Relaxed structures from a DFT study of Au on Si's site in Si3N4 (P31c)

They can include metastable forms and reference structures, such as a clean host or a free molecule. Learned potentials proposed many of the starting structures, and made any amorphous part.

A periodic cell (AuN48Si35, charge +1, atomic moments summing to 1.5 μB), relaxed in r2SCAN:
84
Lattice="3.8763 -6.7139 5.6197 -7.7525 0 5.6197 -3.8763 -6.7139 -5.6197" pbc="T T T"
N -3.884 -6.724 -3.959
N -2.631 -8.816 -2.584
N -6.33 -6.677 -2.602
N -2.63 -4.604 -2.588
N -1.634 -11.12 -1.29
N -5.064 -9.295 -1.291
N -8.801 -6.428 -1.296
N -1.029 -6.407 -1.321
N -1.165 -2.617 -1.281
Si -3.568 -8.417 -1.177
Si -2.557 -5.592 -1.161
N -5.564 -4.449 -1.246
N -3.869 -6.723 -1.119
Si -5.509 -6.172 -1.149
Si -0.134 -7.244 -0.118
Si -1.336 -10.024 0.017
Si -6.191 -9.61 -0.009
Si -8.006 -7.286 -0.024
Si -5.244 -3.271 -0.015
Si -2.316 -2.882 -0.018
N -2.688 -8.996 0.16
N -6.371 -6.761 0.202
N -2.668 -4.567 0.214
N -0.816 -6.726 1.376
N -5.582 -9.043 1.534
N -8.797 -7.005 1.503
N -5.037 -4.024 1.541
N -1.714 -2.304 1.52
N -1.162 -10.836 1.556
Si -10.313 -7.833 1.635
Si -5.59 -7.321 1.63
Si -3.576 -4.919 1.644
Si -1.639 -0.574 1.631
Si 0.316 -11.744 1.656
N -4.044 -6.568 1.669
Au -2.386 -7.746 1.876
N -3.918 -11.229 2.481
N -7.752 -4.46 2.479
N 0.037 -4.385 2.545
Si -4.116 -12.909 2.801
Si -2.327 -10.683 2.828
Si -5.25 -10.172 2.813
Si -7.993 -6.142 2.769
Si -0.13 -6.049 2.82
Si -6.19 -3.801 2.811
Si 1.628 -3.777 2.821
Si -9.11 -3.438 2.812
Si -1.357 -3.403 2.808
N -6.527 -11.323 3.029
N -6.366 -6.707 3.026
N 1.459 -6.669 3.009
N -2.612 -4.589 3.019
N -6.542 -2.125 3.051
N -2.74 -9.053 3.225
N -1.015 -6.418 4.287
N -5.556 -4.405 4.322
N -5.094 -9.351 4.356
N -3.858 -6.739 4.424
Si -5.479 -6.129 4.406
Si 2.268 -6.136 4.449
Si -2.552 -5.596 4.433
Si -6.444 -12.311 4.451
Si -7.445 -1.707 4.466
Si -3.644 -8.453 4.562
N -0.018 -8.954 5.267
N -7.765 -8.949 5.346
N -3.889 -2.255 5.294
Si -6.205 -9.623 5.646
Si -0.215 -7.271 5.595
Si -5.236 -3.285 5.613
N -6.559 -11.305 5.845
N -6.254 -6.76 5.786
N 1.419 -6.73 5.82
N -2.654 -4.593 5.823
N -6.517 -2.132 5.846
N -2.657 -8.851 5.885
N -1.021 -7.042 7.128
N -5.023 -4.095 7.144
N -5.574 -9.027 7.158
Si -5.485 -7.295 7.245
Si -2.551 -7.839 7.286
N -3.86 -6.719 7.257
Si -3.555 -5.019 7.25
N -3.873 -6.725 10.088

A periodic cell (AuN48Si35, charge +3), relaxed in r2SCAN:
84
Lattice="3.8763 -6.7139 5.6197 -7.7525 0 5.6197 -3.8763 -6.7139 -5.6197" pbc="T T T"
N -3.84 -6.761 -3.918
N -6.254 -6.416 -2.634
N -2.61 -4.622 -2.554
N -2.598 -8.848 -2.543
N -1.551 -11.176 -1.343
N -5.096 -9.27 -1.301
N -8.792 -6.421 -1.272
N -5.544 -4.39 -1.266
N -1.166 -2.606 -1.256
Si -3.615 -8.42 -1.248
N -1.038 -6.4 -1.208
N -3.852 -6.74 -1.053
Si -2.549 -5.575 -1.09
Si -5.474 -6.123 -1.027
Si -1.219 -10.174 -0.038
Si -6.217 -9.589 -0.009
Si -8.034 -7.276 0.016
Si -0.125 -7.24 -0.01
Si -5.225 -3.208 -0.044
Si -2.321 -2.852 0.002
N -2.793 -9.283 0.136
N -6.413 -6.739 0.227
N -2.708 -4.525 0.253
N -2.947 -9.124 1.385
N -1.1 -10.966 1.494
N -5.581 -9.007 1.528
N -5.076 -3.91 1.527
N -8.806 -7.007 1.551
N -0.663 -6.97 1.587
N -1.731 -2.282 1.564
Si -1.594 -0.567 1.632
Si 0.416 -11.803 1.666
Si -10.288 -7.874 1.66
Si -5.65 -7.272 1.679
N -4.203 -6.424 1.719
Si -3.661 -4.837 1.675
Au -2.509 -7.367 1.901
N -3.918 -11.182 2.516
N -7.765 -4.47 2.513
N 0.042 -4.424 2.564
Si -2.239 -11.208 2.721
Si -4.165 -12.875 2.837
Si -5.257 -10.136 2.803
Si -8.035 -6.145 2.848
Si -6.215 -3.781 2.807
Si 1.635 -3.819 2.811
Si -9.099 -3.435 2.843
Si -1.35 -3.432 2.806
Si -0.078 -6.097 2.903
N -6.503 -11.309 3.038
N -2.632 -4.577 3.032
N -6.439 -6.743 3.089
N 1.515 -6.69 3.068
N -6.564 -2.114 3.056
N -5.562 -4.382 4.309
N -5.061 -9.326 4.352
N -3.87 -6.689 4.429
N -0.98 -6.354 4.373
Si -5.525 -6.088 4.4
Si -6.429 -12.309 4.456
Si 2.324 -6.171 4.469
Si -2.519 -5.562 4.456
Si -7.437 -1.716 4.492
Si -3.859 -8.287 4.874
N -0.004 -8.901 5.262
N -3.903 -2.235 5.306
N -7.789 -8.955 5.363
Si -0.182 -7.23 5.629
Si -5.236 -3.288 5.615
Si -6.208 -9.615 5.666
N -6.522 -11.297 5.845
N -2.625 -8.773 5.838
N -6.22 -6.775 5.8
N -2.65 -4.569 5.841
N 1.458 -6.706 5.853
N -6.517 -2.152 5.87
N -5.018 -4.103 7.137
N -5.53 -9.023 7.152
N -0.983 -7.04 7.176
Si -2.515 -7.814 7.324
Si -5.476 -7.282 7.287
N -3.837 -6.714 7.26
Si -3.549 -5.004 7.259
N -3.826 -6.734 10.126

A periodic cell (AuN48Si35, charge +3, atomic moments summing to 1.5 μB), relaxed in r2SCAN:
84
Lattice="3.8763 -6.7139 5.6197 -7.7525 0 5.6197 -3.8763 -6.7139 -5.6197" pbc="T T T"
N -3.843 -6.755 -3.901
N -6.258 -6.417 -2.64
N -2.623 -8.853 -2.537
N -2.608 -4.636 -2.542
N -1.568 -11.162 -1.334
N -5.102 -9.283 -1.303
N -8.793 -6.424 -1.281
N -5.56 -4.378 -1.281
N -1.167 -2.609 -1.253
Si -3.617 -8.443 -1.209
N -1.028 -6.416 -1.191
Si -2.543 -5.59 -1.078
N -3.867 -6.742 -0.997
Si -5.492 -6.112 -1.048
Si -1.214 -10.127 -0.052
Si -5.235 -3.2 -0.055
Si -6.228 -9.597 -0.02
Si -8.045 -7.279 0.009
Si -0.108 -7.287 0.004
Si -2.324 -2.851 0.001
N -2.735 -9.22 0.147
N -6.424 -6.731 0.216
N -2.719 -4.531 0.259
N -2.979 -9.111 1.412
N -1.084 -10.94 1.479
N -5.615 -9.014 1.525
N -5.09 -3.905 1.52
N -0.58 -7.138 1.62
N -8.8 -7.019 1.559
N -1.732 -2.285 1.561
Si -1.597 -0.566 1.635
Si 0.418 -11.797 1.666
Si -10.294 -7.875 1.673
Si -5.698 -7.302 1.661
N -4.225 -6.455 1.733
Si -3.67 -4.811 1.677
Au -2.476 -7.271 1.979
N -3.925 -11.19 2.491
N -7.769 -4.471 2.52
N 0.033 -4.446 2.54
Si -2.244 -11.158 2.691
Si -4.162 -12.878 2.828
Si -5.257 -10.141 2.792
Si -6.224 -3.773 2.808
Si 1.621 -3.825 2.815
Si -9.106 -3.437 2.846
Si -1.344 -3.436 2.801
Si -8.04 -6.143 2.856
Si -0.065 -6.129 2.873
N -6.507 -11.307 3.04
N -2.647 -4.573 3.034
N -6.42 -6.726 3.083
N 1.538 -6.678 3.073
N -6.572 -2.108 3.053
N -5.034 -9.335 4.339
N -5.57 -4.374 4.31
N -3.875 -6.669 4.417
N -0.973 -6.352 4.362
Si -5.527 -6.075 4.416
Si -6.425 -12.308 4.456
Si 2.327 -6.152 4.478
Si -2.511 -5.559 4.46
Si -7.442 -1.709 4.493
Si -3.852 -8.277 4.853
N -7.735 -8.981 5.289
N -0.006 -8.902 5.259
N -3.911 -2.236 5.297
Si -0.179 -7.229 5.623
Si -5.244 -3.282 5.619
Si -6.18 -9.635 5.657
N -2.626 -8.76 5.831
N -6.212 -6.775 5.801
N -2.655 -4.571 5.843
N -6.488 -11.314 5.856
N 1.459 -6.708 5.854
N -6.521 -2.142 5.873
N -5.024 -4.097 7.14
N -5.528 -9.029 7.152
N -0.982 -7.043 7.169
Si -2.516 -7.808 7.32
Si -5.478 -7.289 7.289
N -3.839 -6.712 7.253
Si -3.557 -5.002 7.263
N -3.826 -6.727 10.135

A periodic cell (AuN48Si35, charge -3), relaxed in r2SCAN:
84
Lattice="3.8763 -6.7139 5.6197 -7.7525 0 5.6197 -3.8763 -6.7139 -5.6197" pbc="T T T"
N -3.873 -6.736 -3.987
N -2.65 -8.867 -2.625
N -6.33 -6.728 -2.599
N -2.617 -4.642 -2.6
N -1.562 -11.144 -1.332
N -5.115 -9.286 -1.333
N -8.8 -6.416 -1.304
N -1.037 -6.415 -1.273
N -1.177 -2.613 -1.298
Si -3.543 -8.506 -1.162
N -3.845 -6.804 -1.181
N -5.457 -4.587 -1.222
Si -5.475 -6.266 -1.127
Si -2.577 -5.63 -1.138
Si -1.379 -10.011 0.008
Si -6.222 -9.595 -0.04
Si -8.035 -7.3 -0.028
Si -0.223 -7.261 0.039
Si -2.34 -2.877 -0.028
N -2.742 -9.113 0.116
N -6.42 -6.814 0.185
N -2.676 -4.546 0.19
N -1.138 -10.889 1.524
N -5.679 -9.04 1.514
N -8.813 -7.023 1.512
N -0.879 -6.915 1.505
N -4.18 -6.451 1.538
N -5.056 -3.884 1.473
N -1.681 -2.313 1.493
Si 0.337 -11.753 1.625
Si -10.326 -7.863 1.636
Si -5.59 -7.289 1.637
Si -3.661 -4.901 1.593
Si -1.631 -0.583 1.628
Au -2.858 -7.903 2.139
N -3.837 -11.172 2.529
N -7.761 -4.476 2.478
N 0.017 -4.44 2.55
Si -6.185 -3.78 2.748
Si -4.081 -12.862 2.809
Si -5.206 -10.126 2.785
Si -8.01 -6.171 2.818
Si -0.195 -6.153 2.78
Si 1.6 -3.831 2.816
Si -9.117 -3.454 2.798
Si -1.368 -3.436 2.789
Si -2.201 -10.667 2.888
N -6.479 -11.315 2.997
N -6.412 -6.754 3.05
N 1.458 -6.68 3.031
N -2.667 -4.561 2.988
N -6.554 -2.111 3.062
N -2.211 -9.171 3.629
N -5.041 -9.319 4.323
N -1.005 -6.34 4.346
N -5.603 -4.409 4.292
Si -6.438 -12.294 4.43
Si -3.531 -8.409 4.448
Si -5.516 -6.15 4.412
Si 2.276 -6.131 4.438
Si -2.573 -5.582 4.393
N -3.892 -6.676 4.512
Si -7.458 -1.708 4.459
N -7.766 -8.963 5.321
N 0.001 -8.89 5.278
N -3.939 -2.264 5.253
Si -1.448 -9.872 5.422
Si -6.19 -9.587 5.604
Si -0.219 -7.219 5.604
Si -5.265 -3.307 5.584
N -6.511 -11.296 5.826
N -6.289 -6.765 5.799
N 1.434 -6.706 5.831
N -2.681 -4.571 5.799
N -6.536 -2.143 5.834
N -2.732 -8.788 5.944
N -5.039 -4.103 7.121
N -5.577 -9.03 7.154
Si -5.509 -7.285 7.247
N -1.023 -6.989 7.152
Si -3.554 -5.001 7.234
Si -2.562 -7.808 7.301
N -3.876 -6.688 7.307
N -3.858 -6.724 10.096

A periodic cell (AuN48Si35, charge -2, atomic moments summing to 0.7 μB), relaxed in r2SCAN:
84
Lattice="3.8763 -6.7139 5.6197 -7.7525 0 5.6197 -3.8763 -6.7139 -5.6197" pbc="T T T"
N -3.881 -6.728 -3.978
N -2.613 -8.798 -2.594
N -6.328 -6.737 -2.591
N -2.633 -4.615 -2.59
N -1.544 -11.128 -1.297
N -5.121 -9.245 -1.321
N -8.803 -6.448 -1.287
N -1.027 -6.405 -1.322
N -5.573 -4.447 -1.267
N -1.159 -2.625 -1.28
N -3.866 -6.739 -1.161
Si -5.496 -6.18 -1.155
Si -2.562 -5.615 -1.152
Si -3.561 -8.456 -1.15
Si -1.418 -9.993 0.032
Si -6.183 -9.598 -0.005
Si -7.99 -7.286 -0.015
Si -0.157 -7.197 -0.041
Si -5.244 -3.269 -0.031
Si -2.326 -2.894 -0.025
N -2.797 -9.113 0.138
N -6.369 -6.752 0.202
N -2.701 -4.56 0.194
N -0.766 -6.55 1.361
N -5.604 -9.032 1.532
N -8.798 -7.001 1.498
N -5.027 -3.986 1.533
N -1.705 -2.317 1.502
N -1.183 -10.854 1.559
Si -10.311 -7.836 1.633
Si -5.521 -7.294 1.63
Si -3.593 -4.984 1.638
Si -1.63 -0.59 1.633
Si 0.294 -11.74 1.655
N -4.041 -6.565 1.674
Au -2.201 -7.763 1.993
N -3.916 -11.329 2.456
N -7.755 -4.468 2.478
N 0.064 -4.344 2.63
Si -4.112 -12.967 2.809
Si -2.376 -10.65 2.81
Si -5.107 -10.11 2.819
Si -7.986 -6.161 2.783
Si -0.125 -6.032 2.806
Si -6.183 -3.809 2.795
Si -9.115 -3.448 2.811
Si -1.361 -3.403 2.82
Si 1.652 -3.762 2.859
N -6.466 -11.302 3.017
N -6.375 -6.716 3.022
N 1.482 -6.65 3.017
N -2.618 -4.577 3.012
N -6.556 -2.133 3.033
N -3.088 -9.141 3.109
N -0.966 -6.35 4.337
N -5.562 -4.408 4.318
Si -6.431 -12.283 4.437
N -5.156 -9.345 4.413
Si -5.467 -6.148 4.387
Si 2.297 -6.122 4.445
Si -2.539 -5.603 4.413
Si -3.677 -8.464 4.522
N -3.848 -6.734 4.453
Si -7.438 -1.708 4.455
N -0.014 -8.942 5.239
N -3.897 -2.254 5.298
N -7.818 -8.919 5.402
Si -0.201 -7.258 5.588
Si -5.231 -3.295 5.617
Si -6.269 -9.6 5.669
N -2.659 -8.845 5.845
N -6.227 -6.779 5.766
N 1.443 -6.74 5.818
N -2.662 -4.584 5.807
N -6.516 -2.138 5.838
N -6.566 -11.302 5.854
N -1.006 -7.102 7.135
N -5.591 -9.022 7.182
Si -5.485 -7.28 7.243
N -5.011 -4.091 7.153
Si -2.557 -7.854 7.257
N -3.847 -6.71 7.268
Si -3.519 -5 7.262
N -3.846 -6.727 10.085

A periodic cell (AuN48Si35, atomic moments summing to 0.8 μB), relaxed in r2SCAN:
84
Lattice="3.8763 -6.7139 5.6197 -7.7525 0 5.6197 -3.8763 -6.7139 -5.6197" pbc="T T T"
N -3.889 -6.723 -3.97
N -2.63 -8.812 -2.597
N -6.333 -6.695 -2.6
N -2.638 -4.606 -2.586
N -1.622 -11.12 -1.293
N -5.065 -9.291 -1.292
N -8.799 -6.433 -1.295
N -1.035 -6.407 -1.322
N -5.573 -4.446 -1.255
N -1.167 -2.624 -1.277
Si -3.557 -8.418 -1.173
Si -5.509 -6.173 -1.151
Si -2.565 -5.599 -1.154
N -3.873 -6.723 -1.14
Si -0.122 -7.239 -0.123
Si -1.357 -10.007 0.015
Si -6.183 -9.608 -0.003
Si -7.997 -7.285 -0.02
Si -5.251 -3.271 -0.02
Si -2.323 -2.892 -0.013
N -2.692 -8.995 0.148
N -6.366 -6.76 0.209
N -2.68 -4.572 0.218
N -0.768 -6.701 1.36
N -5.591 -9.045 1.543
N -8.802 -7.002 1.498
N -5.041 -4.023 1.534
N -1.714 -2.308 1.519
N -1.172 -10.829 1.556
Si -10.317 -7.833 1.628
Si -5.571 -7.314 1.648
Si -1.64 -0.579 1.631
Si 0.303 -11.741 1.657
N -4.061 -6.575 1.719
Si -3.593 -4.959 1.653
Au -2.317 -7.702 1.898
N -3.92 -11.244 2.479
N -7.759 -4.463 2.48
N 0.043 -4.375 2.55
Si -4.114 -12.917 2.8
Si -2.345 -10.644 2.825
Si -5.235 -10.165 2.821
Si -7.999 -6.149 2.774
Si -0.116 -6.041 2.811
Si -6.192 -3.806 2.802
Si 1.633 -3.771 2.822
Si -9.116 -3.443 2.814
Si -1.359 -3.404 2.814
N -6.519 -11.323 3.03
N -6.39 -6.722 3.038
N 1.471 -6.665 3.009
N -2.614 -4.586 3.019
N -6.548 -2.129 3.047
N -2.804 -9.04 3.206
N -0.996 -6.401 4.291
N -5.555 -4.406 4.315
N -5.11 -9.354 4.372
N -3.851 -6.738 4.449
Si -5.47 -6.136 4.393
Si 2.276 -6.13 4.448
Si -2.546 -5.599 4.428
Si -6.441 -12.31 4.453
Si -3.651 -8.457 4.548
Si -7.447 -1.711 4.463
N -0.019 -8.955 5.262
N -7.769 -8.946 5.345
N -3.886 -2.254 5.293
Si -0.211 -7.272 5.59
Si -5.231 -3.288 5.607
Si -6.219 -9.623 5.651
N -6.236 -6.768 5.775
N 1.423 -6.732 5.818
N -2.65 -4.593 5.823
N -6.515 -2.135 5.839
N -6.561 -11.308 5.851
N -2.665 -8.854 5.88
N -1.019 -7.054 7.127
N -5.018 -4.094 7.141
N -5.582 -9.028 7.165
Si -5.482 -7.293 7.241
Si -2.553 -7.846 7.278
N -3.856 -6.719 7.264
Si -3.548 -5.019 7.251
N -3.867 -6.728 10.088

A periodic cell (AuN48Si35, atomic moments summing to 2.3 μB), relaxed in r2SCAN:
84
Lattice="3.8763 -6.7139 5.6197 -7.7525 0 5.6197 -3.8763 -6.7139 -5.6197" pbc="T T T"
N -3.88 -6.725 -3.97
N -2.644 -8.836 -2.602
N -6.326 -6.684 -2.598
N -2.625 -4.619 -2.587
N -1.621 -11.125 -1.295
N -5.087 -9.299 -1.313
N -8.802 -6.423 -1.302
N -1.033 -6.406 -1.282
N -1.171 -2.615 -1.281
Si -3.58 -8.441 -1.196
N -5.543 -4.458 -1.233
N -3.872 -6.743 -1.147
Si -5.508 -6.178 -1.144
Si -2.57 -5.602 -1.149
Si -0.134 -7.254 -0.071
Si -1.343 -10.018 0.013
Si -6.2 -9.605 -0.02
Si -8.025 -7.288 -0.027
Si -5.25 -3.25 -0.016
Si -2.323 -2.882 -0.018
N -2.729 -9.047 0.13
N -6.404 -6.763 0.189
N -2.685 -4.563 0.216
N -1.149 -10.838 1.548
N -5.595 -9.032 1.525
N -8.805 -7.009 1.512
N -0.752 -6.861 1.464
N -1.704 -2.31 1.515
Si 0.323 -11.743 1.646
Si -10.32 -7.841 1.633
Si -5.626 -7.301 1.623
N -4.141 -6.511 1.605
Si -3.613 -4.913 1.642
N -5.041 -3.97 1.551
Si -1.634 -0.578 1.637
Au -2.523 -7.7 1.785
N -3.885 -11.201 2.5
N -7.758 -4.465 2.492
N 0.033 -4.418 2.538
Si -4.1 -12.886 2.804
Si -2.287 -10.635 2.843
Si -5.233 -10.156 2.806
Si -8.01 -6.149 2.798
Si -0.122 -6.093 2.839
Si -6.196 -3.795 2.812
Si 1.618 -3.798 2.819
Si -9.115 -3.441 2.813
Si -1.357 -3.425 2.796
N -6.509 -11.314 3.019
N -6.393 -6.725 3.039
N 1.486 -6.67 3.03
N -2.622 -4.597 3.009
N -6.55 -2.121 3.059
N -2.593 -9.017 3.273
N -5.065 -9.337 4.346
N -0.993 -6.386 4.326
N -5.563 -4.414 4.319
Si -6.437 -12.303 4.444
N -3.846 -6.736 4.409
Si -5.475 -6.145 4.398
Si -2.541 -5.597 4.425
Si -3.592 -8.447 4.533
Si 2.283 -6.132 4.46
Si -7.45 -1.705 4.467
N -7.761 -8.955 5.321
N -0.015 -8.938 5.273
N -3.906 -2.258 5.292
Si -6.194 -9.612 5.632
Si -0.211 -7.256 5.609
Si -5.244 -3.296 5.61
N -6.539 -11.302 5.84
N -6.242 -6.766 5.786
N 1.43 -6.729 5.829
N -2.664 -4.587 5.816
N -6.521 -2.136 5.843
N -2.665 -8.842 5.903
N -1.016 -7.028 7.143
N -5.026 -4.099 7.142
N -5.575 -9.028 7.159
Si -3.552 -5.015 7.247
Si -2.546 -7.834 7.294
Si -5.481 -7.293 7.251
N -3.854 -6.713 7.262
N -3.859 -6.721 10.095

A periodic cell (AuN48Si35, charge +2, atomic moments summing to 0.7 μB), relaxed in r2SCAN:
84
Lattice="3.8763 -6.7139 5.6197 -7.7525 0 5.6197 -3.8763 -6.7139 -5.6197" pbc="T T T"
N -3.89 -6.719 -3.945
N -2.654 -8.824 -2.599
N -6.332 -6.679 -2.596
N -2.635 -4.607 -2.576
N -1.659 -11.115 -1.29
N -5.054 -9.318 -1.286
N -8.794 -6.419 -1.297
N -1.032 -6.408 -1.304
N -5.574 -4.43 -1.256
N -1.169 -2.622 -1.273
Si -3.578 -8.416 -1.19
Si -2.559 -5.59 -1.151
N -3.885 -6.717 -1.094
Si -5.53 -6.153 -1.148
Si -1.321 -10.012 -0.001
Si -6.196 -9.615 -0.01
Si -8.01 -7.282 -0.024
Si -5.248 -3.264 -0.019
Si -2.315 -2.889 -0.008
N -2.645 -8.933 0.135
N -6.374 -6.751 0.212
N -2.673 -4.582 0.232
N -0.727 -6.862 1.409
N -1.155 -10.806 1.548
N -5.595 -9.051 1.536
N -8.801 -7.007 1.506
N -5.054 -4.035 1.536
N -1.714 -2.309 1.527
Si -10.316 -7.832 1.629
Si -5.635 -7.342 1.645
Si -1.645 -0.58 1.641
Si 0.314 -11.735 1.661
N -4.071 -6.599 1.727
Si -3.594 -4.914 1.657
Au -2.365 -7.699 1.849
N -3.909 -11.215 2.474
N -7.763 -4.458 2.481
N 0.029 -4.411 2.515
Si -4.112 -12.899 2.8
Si -2.325 -10.651 2.814
Si -5.252 -10.176 2.813
Si -8.011 -6.134 2.773
Si -0.102 -6.069 2.84
Si -6.206 -3.795 2.81
Si 1.621 -3.783 2.806
Si -9.117 -3.436 2.818
Si -1.355 -3.414 2.804
N -6.526 -11.326 3.031
N -6.388 -6.712 3.042
N 1.482 -6.675 3.02
N -2.614 -4.601 3.019
N -6.551 -2.12 3.044
N -2.751 -9.004 3.202
N -1.005 -6.418 4.293
N -5.559 -4.394 4.315
N -5.086 -9.358 4.356
N -3.864 -6.727 4.398
Si -5.488 -6.109 4.404
Si -2.537 -5.592 4.437
Si -6.435 -12.312 4.454
Si 2.272 -6.133 4.463
Si -7.45 -1.71 4.465
Si -3.653 -8.449 4.559
N -7.738 -8.968 5.295
N -0.015 -8.956 5.276
N -3.888 -2.251 5.289
Si -7.853 -7.277 5.465
Si -6.19 -9.641 5.645
Si -0.209 -7.273 5.605
Si -5.236 -3.278 5.608
N -6.242 -6.759 5.781
N 1.423 -6.73 5.829
N -2.656 -4.595 5.824
N -6.517 -2.126 5.841
N -6.552 -11.316 5.854
N -2.655 -8.838 5.875
N -1.019 -7.034 7.13
N -5.025 -4.093 7.138
N -5.58 -9.03 7.158
Si -5.483 -7.302 7.245
N -3.858 -6.718 7.239
Si -2.543 -7.834 7.284
Si -3.558 -5.013 7.252
N -3.869 -6.722 10.094

A periodic cell (AuN48Si35, atomic moments summing to 0.8 μB), relaxed in r2SCAN:
84
Lattice="3.8763 -6.7139 5.6197 -7.7525 0 5.6197 -3.8763 -6.7139 -5.6197" pbc="T T T"
N -3.889 -6.745 -3.993
N -2.705 -8.877 -2.639
N -6.386 -6.727 -2.565
N -2.626 -4.586 -2.625
N -5.048 -9.343 -1.295
N -1.04 -6.311 -1.282
N -1.183 -2.621 -1.278
Si -3.58 -8.402 -1.223
N -3.913 -6.689 -1.21
N -8.84 -6.354 -1.249
Si -5.55 -6.127 -1.164
Si -2.597 -5.562 -1.184
N -5.66 -4.397 -1.222
Au -1.087 -10.012 -0.194
Si -6.197 -9.584 -0.017
Si -8.003 -7.239 0.003
Si -0.212 -7.036 0.034
Si -5.263 -3.264 0.009
Si -2.341 -2.874 -0.001
N -2.613 -8.686 0.141
N -6.359 -6.723 0.23
N -2.713 -4.564 0.203
N -5.593 -9.018 1.527
N -8.809 -6.998 1.536
N -1.064 -6.962 1.531
N -5.053 -4.076 1.534
N -1.727 -2.316 1.533
Si -10.328 -7.848 1.621
Si -2.557 -7.823 1.615
Si -5.527 -7.285 1.644
N -3.899 -6.712 1.633
Si -3.591 -5.007 1.633
Si 0.245 -11.757 1.69
N -1.254 -11.045 1.731
Si -1.664 -0.58 1.656
N -0.079 -4.499 2.387
N -3.936 -11.192 2.505
N -7.759 -4.458 2.465
Si 1.48 -3.858 2.729
Si -4.135 -12.873 2.823
Si -2.372 -10.551 2.849
Si -5.264 -10.151 2.793
Si -0.256 -6.167 2.823
Si -7.984 -6.138 2.802
Si -6.194 -3.798 2.791
Si -9.102 -3.426 2.804
Si -1.39 -3.45 2.788
N -6.575 -11.275 3.02
N -2.67 -8.841 3
N 1.331 -6.841 3.014
N -6.344 -6.677 3.035
N -2.674 -4.593 3.027
N -6.576 -2.118 3.014
N 1.921 -4.626 4.179
N -4.997 -9.345 4.324
N -5.564 -4.363 4.307
Si -6.522 -12.289 4.417
Si -3.546 -8.39 4.424
N -3.891 -6.699 4.448
N -1.051 -6.388 4.357
Si 2.159 -6.256 4.417
Si -5.505 -6.086 4.44
Si -7.461 -1.703 4.445
Si -2.579 -5.572 4.451
N -0.041 -8.951 5.3
N -7.513 -8.621 5.263
N -3.891 -2.205 5.288
Si -6.1 -9.523 5.611
Si -0.261 -7.267 5.634
Si -5.234 -3.249 5.587
N -6.771 -11.169 5.765
N -2.649 -8.795 5.831
N 1.389 -6.788 5.846
N -2.7 -4.555 5.829
N -6.515 -2.105 5.811
N -6.31 -6.545 5.886
N -5.505 -9.011 7.132
N -5.07 -4.066 7.114
N -1.063 -7.007 7.164
Si -3.61 -4.981 7.244
Si -2.593 -7.812 7.258
Si -5.523 -7.266 7.251
N -3.901 -6.683 7.271
N -3.924 -6.726 10.065

A periodic cell (AuN48Si35, atomic moments summing to 0.8 μB), relaxed in r2SCAN:
84
Lattice="3.8763 -6.7139 5.6197 -7.7525 0 5.6197 -3.8763 -6.7139 -5.6197" pbc="T T T"
N -3.86 -6.758 -3.981
N -2.685 -8.899 -2.624
N -6.353 -6.734 -2.56
N -2.591 -4.61 -2.603
N -5.024 -9.363 -1.281
N -1.015 -6.353 -1.261
N -1.152 -2.642 -1.258
Si -3.567 -8.41 -1.21
N -3.892 -6.7 -1.202
N -8.804 -6.389 -1.246
Si -5.525 -6.137 -1.155
Si -2.569 -5.583 -1.166
N -5.631 -4.408 -1.217
Au -1.13 -10.026 -0.255
Si -6.169 -9.607 0
Si -7.974 -7.263 0.015
Si -5.238 -3.279 0.019
Si -2.313 -2.894 0.015
Si -0.194 -7.071 0.068
N -2.611 -8.665 0.162
N -6.332 -6.741 0.239
N -2.684 -4.584 0.222
N -5.567 -9.037 1.541
N -5.028 -4.091 1.543
N -1.702 -2.331 1.548
Si -10.302 -7.867 1.634
Si -2.541 -7.825 1.641
N -8.779 -7.027 1.551
N -1.055 -6.96 1.555
Si -3.568 -5.022 1.65
Si 0.295 -11.768 1.689
N -1.184 -11.003 1.737
Si -5.507 -7.304 1.657
N -3.884 -6.722 1.653
Si -1.632 -0.596 1.667
N -0.063 -4.518 2.397
N -3.903 -11.207 2.516
N -7.728 -4.488 2.494
Si 1.493 -3.88 2.72
Si -4.106 -12.891 2.832
Si -5.238 -10.168 2.812
Si -7.96 -6.168 2.823
Si -0.233 -6.185 2.841
Si -6.166 -3.82 2.805
Si -9.067 -3.451 2.825
Si -1.371 -3.468 2.803
Si -2.336 -10.558 2.851
N -6.545 -11.298 3.041
N -2.656 -8.853 3.016
N 1.352 -6.876 3.021
N -2.656 -4.607 3.046
N -6.544 -2.141 3.03
N -6.321 -6.708 3.053
N 1.947 -4.663 4.166
N -4.992 -9.355 4.341
N -5.535 -4.386 4.321
Si -6.479 -12.315 4.441
Si -3.532 -8.41 4.442
N -1.025 -6.404 4.375
Si 2.188 -6.295 4.42
N -3.867 -6.718 4.465
Si -5.481 -6.11 4.454
Si -2.556 -5.591 4.467
Si -7.43 -1.726 4.459
N -0.012 -8.967 5.314
N -3.861 -2.229 5.301
N -7.513 -8.678 5.403
Si -0.234 -7.284 5.648
Si -5.203 -3.271 5.599
Si -6.074 -9.574 5.651
N -6.666 -11.228 5.801
N -2.623 -8.812 5.843
N -2.673 -4.577 5.848
N -6.486 -2.127 5.825
N 1.418 -6.8 5.858
N -6.289 -6.583 5.893
N -5.042 -4.09 7.124
N -5.447 -9.04 7.154
N -1.036 -7.029 7.177
Si -2.567 -7.834 7.273
Si -5.496 -7.3 7.261
N -3.876 -6.706 7.287
Si -3.58 -5.005 7.263
N -3.893 -6.748 10.077
